Relaxed structures: Hf2Zr3O10

In Hf2Zr3O10, every Zr atom was replaced by Ti or Sn. Each began in the structure of Hf2Zr3O10, and the atoms and the lattice relaxed within its symmetry.

Hf2Zr3O10 (R-3m), unstable to distortion according to a learned potential, relaxed in RPBE (SIESTA):
{"group": "R-3m", "cell": {"a": 3.638, "c": 44.52}, "sites": [["Hf", "6c", 0, 0, 0.1997], ["O", "6c", 0, 0, 0.0503], ["O", "6c", 0, 0, 0.1501], ["O", "6c", 0, 0, 0.2494], ["O", "6c", 0, 0, 0.3501], ["O", "6c", 0, 0, 0.4506], ["Zr", "3a", 0, 0, 0], ["Zr", "6c", 0, 0, 0.4004]]}

Hf2Ti3O10 (R-3m), unstable to distortion according to a learned potential, relaxed in RPBE (SIESTA):
{"group": "R-3m", "cell": {"a": 3.554, "c": 42.363}, "sites": [["Hf", "6c", 0, 0, 0.2027], ["O", "6c", 0, 0, 0.0478], ["O", "6c", 0, 0, 0.1489], ["O", "6c", 0, 0, 0.2549], ["O", "6c", 0, 0, 0.3486], ["O", "6c", 0, 0, 0.4459], ["Ti", "3a", 0, 0, 0], ["Ti", "6c", 0, 0, 0.3963]]}

Hf2Sn3O10 (R-3m), unstable to distortion according to a learned potential, relaxed in RPBE (SIESTA):
{"group": "R-3m", "cell": {"a": 3.601, "c": 46.739}, "sites": [["Hf", "6c", 0, 0, 0.1985], ["O", "6c", 0, 0, 0.0512], ["O", "6c", 0, 0, 0.151], ["O", "6c", 0, 0, 0.2475], ["O", "6c", 0, 0, 0.3507], ["O", "6c", 0, 0, 0.4521], ["Sn", "3a", 0, 0, 0], ["Sn", "6c", 0, 0, 0.4016]]}

Hf2Ti3O10 (R-3m), held on the lattice of Hf2Zr3O10, relaxed in PBE (VASP):
{"group": "R-3m", "cell": {"a": 3.606, "c": 44.172}, "sites": [["Hf", "6c", 0, 0, 0.2034], ["O", "6c", 0, 0, 0.0471], ["O", "6c", 0, 0, 0.148], ["O", "6c", 0, 0, 0.2547], ["O", "6c", 0, 0, 0.349], ["O", "6c", 0, 0, 0.4455], ["Ti", "3a", 0, 0, 0], ["Ti", "6c", 0, 0, 0.3961]]}

Hf2Ti3O10 (R-3m), held on the lattice of Hf2Zr3O10, relaxed in RPBE (SIESTA):
{"group": "R-3m", "cell": {"a": 3.638, "c": 44.532}, "sites": [["Hf", "6c", 0, 0, 0.2041], ["O", "6c", 0, 0, 0.0469], ["O", "6c", 0, 0, 0.1473], ["O", "6c", 0, 0, 0.2551], ["O", "6c", 0, 0, 0.349], ["O", "6c", 0, 0, 0.4448], ["Ti", "3a", 0, 0, 0], ["Ti", "6c", 0, 0, 0.3957]]}
